Relaxed structures: CdMnTi2O6

Shear strain was applied to CdMnTi2O6 between [11-20] and [0001]. The strain is the decrease of the right angle between them, in hundredths of a radian. Only the atoms relaxed in the strained cells.

CdMnTi2O6 (R3), +1.2% shear strain between [11-20] and [0001], spin-polarized, relaxed in PBE (Quantum ESPRESSO):
10
Lattice="2.5834 -4.856 -1.5084 -0.0292 -4.8717 3.0168 -2.6419 -4.8874 -1.5084" pbc="T T T"
O 0.925 -6.169 -1.818
O -1.016 -8.405 -1.597
Ti -0.077 -12.468 0
Mn -0.049 -9.362 0
O 1.823 -8.385 -0.043
Cd -0.038 -5.333 0
Ti -0.011 -2.178 0.001
O -2.096 -6.195 0.066
O -0.939 -8.408 1.644
O 1.039 -6.174 1.747

CdMnTi2O6 (R3), +2.4% shear strain between [11-20] and [0001], spin-polarized, relaxed in PBE (Quantum ESPRESSO):
10
Lattice="2.5542 -4.8404 -1.5084 -0.0585 -4.8717 3.0168 -2.6711 -4.9031 -1.5084" pbc="T T T"
O 0.881 -6.159 -1.822
O -1.058 -8.41 -1.598
Ti -0.153 -12.467 0
Mn -0.098 -9.36 0
O 1.777 -8.37 -0.041
Cd -0.077 -5.335 0
Ti -0.022 -2.178 0.002
O -2.137 -6.211 0.065
O -0.982 -8.416 1.647
O 0.993 -6.169 1.748

CdMnTi2O6 (R3), +3.6% shear strain between [11-20] and [0001], spin-polarized, relaxed in PBE (Quantum ESPRESSO):
10
Lattice="2.525 -4.8247 -1.5084 -0.0877 -4.8717 3.0168 -2.7003 -4.9187 -1.5084" pbc="T T T"
O 0.836 -6.149 -1.826
O -1.1 -8.416 -1.599
Ti -0.229 -12.466 0
Mn -0.147 -9.357 -0.001
O 1.731 -8.355 -0.04
Cd -0.116 -5.337 0
Ti -0.033 -2.179 0.003
O -2.178 -6.227 0.064
O -1.026 -8.425 1.651
O 0.946 -6.164 1.749
